Relaxed structures: TaRuAgAl

In TaRuAgAl, every Ta atom was replaced by Ti, Nb or W. Each began in the structure of TaRuAgAl, and the atoms and the lattice relaxed within its symmetry.

WRuAgAl (F-43m), held on the lattice of TaRuAgAl, relaxed in PBE (GPAW):
{"group": "F-43m", "cell": {"a": 6.351}, "sites": [["Ag", "4d", 0.25, 0.25, 0.75], ["Al", "4b", 0, 0, 0.5], ["Ru", "4c", 0.25, 0.25, 0.25], ["W", "4a", 0, 0, 0]]}
